Computed properties of Ca4Mg2SbAsBi2 (Cm)

This crystal was derived from Sr2ZnAsBi (Cmc21) by replacing 50% of the As by Sb in an ordered pattern, then replacing Sr by Ca, then replacing Zn by Mg.

Method
r2SCAN: meta-GGA DFT (our DFT code), gave the structure
G0W0@r2SCAN: many-body GW (VASP), at the r2SCAN geometry
PBEsol: plane-wave DFT (our DFT code), relaxed for itself

Computing times, on virtual CPUs of a shared AMD EPYC server
Method | k-points | One run
r2SCAN (our DFT code) | 8×5×8 | 2.9 min on 2 CPUs
PBEsol (our DFT code) | 8×5×8 | 3.4 min on 1 CPU
r2SCAN+SOC (our DFT code) | 8×5×8 | 3.9 min on 6 CPUs
HSE06 (VASP) | 4×3×4 | not given
G0W0@r2SCAN (VASP) | 3×2×3 | not given
evGW0@r2SCAN (VASP) | 2×1×2 | not given
One run is the wall time to compute the 10-atom cell from scratch, at fixed geometry with those k-points, plus any analysis of its bands, orbitals and charges, which differs between methods.

The G0W0@r2SCAN gap is rough, as its basis and k-mesh aren't fully converged. Spin-orbit coupling is left out of the properties listed below, though the crystal holds Bi and Sb.

Properties
Property | Method and value
Band gap (eV) | r2SCAN gives 0.76, G0W0@r2SCAN gives 1.33, PBEsol gives 0.21
Formation energy (eV/atom) | r2SCAN gives −1.020, PBEsol gives −0.867
Volume per atom (Å³) | r2SCAN gives 29.20, PBEsol gives 28.25
Harmonic-mean electron mass (m_e) | r2SCAN gives 0.324

In r2SCAN the gap is indirect. The self-consistent evGW0@r2SCAN in the program VASP gives a band gap of 1.28 eV.

Stability
At 0 K, r2SCAN finds no imaginary vibration at the zone centre.

Structure
data_Ca4Mg2SbAsBi2
_symmetry_space_group_name_H-M 'Cm'
_symmetry_Int_Tables_number 8
_cell_length_a 17.537
_cell_length_b 4.61
_cell_length_c 7.224
_cell_angle_alpha 90
_cell_angle_beta 90.29
_cell_angle_gamma 90
loop_
_atom_site_label
_atom_site_fract_x
_atom_site_fract_y
_atom_site_fract_z
Mg1 0.5954 0 0.3391
Mg2 0.4018 0 0.8631
Sb1 0.5625 0 0.7298
As1 0.4408 0 0.2267
Ca1 0.9756 0 0.5067
Ca2 0.0195 0 0.0172
Ca3 0.8091 0 0.216
Ca4 0.1935 0 0.7176
Bi1 0.8224 0 0.7397
Bi2 0.1793 0 0.2339